Cu5NiO4 (Pmn21)

The starting structure is that of Na5MnO4 (Pmn21), with Mn replaced by Ni, and Na replaced by Cu.

Method
VASP relaxed the atoms and the lattice in PBE+U, with PBE PAW potentials (O, Ni_pv, Cu), a 520 eV cutoff, Gaussian smearing of 0.05 eV, U = 6.2 eV on Ni d and 3×4×5 k-points along the computed cell's own vectors. r2SCAN was run once at that geometry, with no U, from the same starting spins. The spins are collinear and spin–orbit coupling is left out, so no moment has an orbital part. An atom's moment is the part within a sphere round it, so the atoms' moments needn't add up to the cell's. In a test, such moments on V to Ni lay typically 0.2 to 0.4 μB from measured ordered moments. In a test, a search of spin orders like the one below ended with antiparallel spins for three in four known antiferromagnets, and with parallel ones for seven in eight ferromagnets.

Computing times, on virtual CPUs of a shared server
Method | k-points | Work | Runs | Total CPU time
PBE+U (VASP) | 3×4×5 | 1 cell of 20 atoms, relaxed | 14 | 8.8 h
r2SCAN (VASP) | 3×4×5 | 1 cell of 20 atoms, fixed geometry | 1 | 59 min
A total includes any relaxation, mostly from another method's geometry, and further runs for band edges, spin states, other properties or references, whose cells and meshes can differ.

The atoms moved far, or the cell changed much in shape, as it relaxed. So its bonds may not be those of the starting structure. In a metal, r2SCAN tends to overstate moments. The PBE+U formation energy is against the pure elements, each relaxed by the same method but with no U on Ni. It includes the fitted corrections of Wang et al. (2021) that the Materials Project uses: −0.687 eV for each O and −2.541 eV for each Ni. In a test on known compounds, such values lay typically 0.05 eV per atom from measured enthalpies, and over 0.18 in one case of ten. It doesn't show whether the crystal is stable against other compounds.

Results
Net spin moment of the 20-atom cell: PBE+U gives 6.00 μB, r2SCAN gives 6.00 μB
Formation energy: PBE+U gives −0.590 eV/atom
Volume: PBE+U gives 12.22 Å³ per atom

In PBE+U the state given has parallel spins, and no gap or one of under 0.1 eV. Its spins started with sizes of 1 μB on Ni and 1 μB on Cu. The crystal was first relaxed from a start with parallel spins, and one other pattern of signs was then tried at that geometry. The first state is the one given. The other had no atom with a moment of 0.1 μB or more, with a net moment of 0.00 μB for this cell, and lay 1758 meV per atom of Ni above it. An order that wasn't tried may lie lower. The relaxation kept the symmetry of the atoms and their starting spins. Any distortions of under 0.02 Å were then averaged out.

Structure
The crystal is orthorhombic, Pmn21 (No. 31), with a = 9.963 Å, b = 5.270 Å, c = 4.656 Å. These and the sites are of the conventional cell, and the computed one has 20 atoms.

Element | Site | Position | Spin moment in PBE+U (μB) | Spin moment in r2SCAN (μB)
O | 2a | 0, 0.2383, 0.0122 | 0.07 | 0.09
O | 2a | 0, 0.8180, 0.6193 | 0.12 | 0.17
O | 4b | 0.1938, 0.7988, 0.1735 | 0.13 | 0.16
Ni | 2a | 0, 0.8710, 0.0566 | 1.72 | 1.55
Cu | 2a | 0, 0.4453, 0.6560 | 0.09 | 0.08
Cu | 4b | 0.1339, 0.4598, 0.1623 | 0.08 | 0.08
Cu | 4b | 0.1579, 0.0171, 0.5384 | 0.26 | 0.29